Relaxed structures: BaSr2Ge3O9

Biaxial strain was applied to BaSr2Ge3O9 in the (110) plane. Positive strain is tensile. The atoms and the rest of the lattice relaxed, so that the only stress is the imposed one.

BaSr2Ge3O9 (P4/mmm), +1.5% biaxial strain in the (110) plane, relaxed in r2SCAN (VASP):
{"group": "Cmmm", "cell": {"a": 5.404, "b": 5.522, "c": 11.711}, "sites": [["Ba", "2c", 0, 0.5, 0.5], ["Ge", "2a", 0, 0, 0], ["Ge", "4k", 0, 0, 0.3279], ["O", "2d", 0, 0, 0.5], ["O", "4e", 0.25, 0.25, 0], ["O", "4k", 0, 0, 0.164], ["O", "8m", 0.25, 0.25, 0.3253], ["Sr", "4l", 0, 0.5, 0.1634]]}

BaSr2Ge3O9 (P4/mmm), +1.5% biaxial strain in the (110) plane, relaxed in PBEsol (VASP):
{"group": "Cmmm", "cell": {"a": 5.398, "b": 5.516, "c": 11.692}, "sites": [["Ba", "2c", 0, 0.5, 0.5], ["Ge", "2a", 0, 0, 0], ["Ge", "4k", 0, 0, 0.3285], ["O", "2d", 0, 0, 0.5], ["O", "4e", 0.25, 0.25, 0], ["O", "4k", 0, 0, 0.1642], ["O", "8m", 0.25, 0.25, 0.3256], ["Sr", "4l", 0, 0.5, 0.1637]]}

BaSr2Ge3O9 (P4/mmm), +3% biaxial strain in the (110) plane, relaxed in r2SCAN (VASP):
{"group": "Cmmm", "cell": {"a": 5.373, "b": 5.603, "c": 11.884}, "sites": [["Ba", "2c", 0, 0.5, 0.5], ["Ge", "2a", 0, 0, 0], ["Ge", "4k", 0, 0, 0.3272], ["O", "2d", 0, 0, 0.5], ["O", "4e", 0.25, 0.25, 0], ["O", "4k", 0, 0, 0.1637], ["O", "8m", 0.25, 0.25, 0.3249], ["Sr", "4l", 0, 0.5, 0.1634]]}

BaSr2Ge3O9 (P4/mmm), +3% biaxial strain in the (110) plane, relaxed in PBEsol (VASP):
{"group": "Cmmm", "cell": {"a": 5.365, "b": 5.598, "c": 11.865}, "sites": [["Ba", "2c", 0, 0.5, 0.5], ["Ge", "2a", 0, 0, 0], ["Ge", "4k", 0, 0, 0.328], ["O", "2d", 0, 0, 0.5], ["O", "4e", 0.25, 0.25, 0], ["O", "4k", 0, 0, 0.164], ["O", "8m", 0.25, 0.25, 0.3254], ["Sr", "4l", 0, 0.5, 0.1637]]}

BaSr2Ge3O9 (P4/mmm), +4.5% biaxial strain in the (110) plane, relaxed in r2SCAN (VASP):
{"group": "Cmmm", "cell": {"a": 5.345, "b": 5.685, "c": 12.058}, "sites": [["Ba", "2c", 0, 0.5, 0.5], ["Ge", "2a", 0, 0, 0], ["Ge", "4k", 0, 0, 0.3262], ["O", "2d", 0, 0, 0.5], ["O", "4e", 0.25, 0.25, 0], ["O", "4k", 0, 0, 0.1633], ["O", "8m", 0.25, 0.25, 0.3243], ["Sr", "4l", 0, 0.5, 0.1632]]}

BaSr2Ge3O9 (P4/mmm), +4.5% biaxial strain in the (110) plane, relaxed in PBEsol (VASP):
{"group": "Cmmm", "cell": {"a": 5.336, "b": 5.679, "c": 12.038}, "sites": [["Ba", "2c", 0, 0.5, 0.5], ["Ge", "2a", 0, 0, 0], ["Ge", "4k", 0, 0, 0.3274], ["O", "2d", 0, 0, 0.5], ["O", "4e", 0.25, 0.25, 0], ["O", "4k", 0, 0, 0.1638], ["O", "8m", 0.25, 0.25, 0.3251], ["Sr", "4l", 0, 0.5, 0.1637]]}

BaSr2Ge3O9 (P4/mmm), +4.5% biaxial strain in the (110) plane, other dimensions held, relaxed in r2SCAN (VASP):
{"group": "Cmmm", "cell": {"a": 5.44, "b": 5.685, "c": 12.058}, "sites": [["Ba", "2c", 0, 0.5, 0.5], ["Ge", "2a", 0, 0, 0], ["Ge", "4k", 0, 0, 0.3262], ["O", "2d", 0, 0, 0.5], ["O", "4e", 0.25, 0.25, 0], ["O", "4k", 0, 0, 0.1633], ["O", "8m", 0.25, 0.25, 0.3241], ["Sr", "4l", 0, 0.5, 0.1632]]}

BaSr2Ge3O9 (P4/mmm), +4.5% biaxial strain in the (110) plane, other dimensions held, relaxed in PBEsol (VASP):
{"group": "Cmmm", "cell": {"a": 5.435, "b": 5.679, "c": 12.038}, "sites": [["Ba", "2c", 0, 0.5, 0.5], ["Ge", "2a", 0, 0, 0], ["Ge", "4k", 0, 0, 0.3273], ["O", "2d", 0, 0, 0.5], ["O", "4e", 0.25, 0.25, 0], ["O", "4k", 0, 0, 0.1638], ["O", "8m", 0.25, 0.25, 0.3249], ["Sr", "4l", 0, 0.5, 0.1637]]}
